Orthorhombic Sr2IrRhIn4 from first principles

Sr2IrRhIn4 was built from SrIrIn2 (Cmcm) by replacing 50% of the Ir by Co in an ordered pattern, then replacing Co by Rh.

Method
Structure relaxed by r2SCAN in our DFT code. Relaxed separately: the hybrid HSEsol (our DFT code), PBEsol (our DFT code) and the machine-learned potential PET-OMat-S.

Computing times, on virtual CPUs of a shared AMD EPYC server
Method | k-points | One run
r2SCAN (our DFT code) | 9×9×5 | 3.4 min on 1 CPU
PBEsol (our DFT code) | 9×9×5 | 1.9 min on 1 CPU
r2SCAN+rVV10 (our DFT code) | 9×9×5 | 1.8 min on 1 CPU
HSEsol (our DFT code) | 7×7×4 | 89 s on 6 CPUs
PET-OMat-S | n/a | under 1 s on 1 CPU
PBEsol+DMFT (w2dynamics) | 8×8×4 | not given
One run is the wall time to compute the 8-atom cell from scratch, at fixed geometry with those k-points, plus any analysis of its bands, orbitals and charges, which differs between methods. DMFT's k-points and times are for primitive cells, which can have fewer atoms, and one run covers its bands and all the iterations of its loop.

HSEsol tends to make a metal's bands too wide and its moments too large, so a GGA is often nearer to measurement. HSEsol is HSE06's screened hybrid on PBEsol in place of PBE. The density of states is a broadened average over interpolated bands, and can be 20% or more from the value at the Fermi level itself.

Structure
The crystal is orthorhombic (Amm2). Its primitive cell in fractional coordinates:
a, b, c = 5.946, 5.946, 7.948 Å; α, β, γ = 90°, 90°, 136.44°
Sr 0.9422 0.0578 0.25
Sr 0.0594 0.9406 0.75
In 0.6573 0.3427 0.0549
In 0.3424 0.6576 0.9464
In 0.3424 0.6576 0.5536
In 0.6573 0.3427 0.4451
Rh 0.2177 0.7823 0.25
Ir 0.7813 0.2187 0.75

Properties
Property | r2SCAN | HSEsol | PBEsol | PET-OMat-S
Formation energy (eV/atom) | −0.561 | n/a | −0.461 | −0.451
Volume per atom (Å³) | 24.20 | 23.28 | 23.39 | 24.80
Bulk modulus (GPa) | n/a | n/a | 62 | 48
Density of states at E_F (states/eV per atom) | 0.50 | 0.40 | 0.50 | n/a
Shear modulus (GPa) | n/a | n/a | 26 | 20
Debye temperature from elasticity (K) | n/a | n/a | 206 | 185
Highest phonon at Γ (cm⁻¹) | 159 | n/a | 161 | 143

It has no band gap in r2SCAN. It has none in HSEsol either. VdW-DF2 in the program VASP disagrees on the volume per atom, giving 26.88 Å³. Dynamical mean-field theory (PBEsol+DMFT in w2dynamics; U = 4.5 eV and J = 0.67 eV on Rh d) describes the paramagnet at 600 K. Such results depend on U and J. The paramagnet is a Fermi liquid. It has a mass enhancement of 1.0 and no large unscreened d moment.

Stability
At 0 K, r2SCAN finds no imaginary vibration at the zone centre.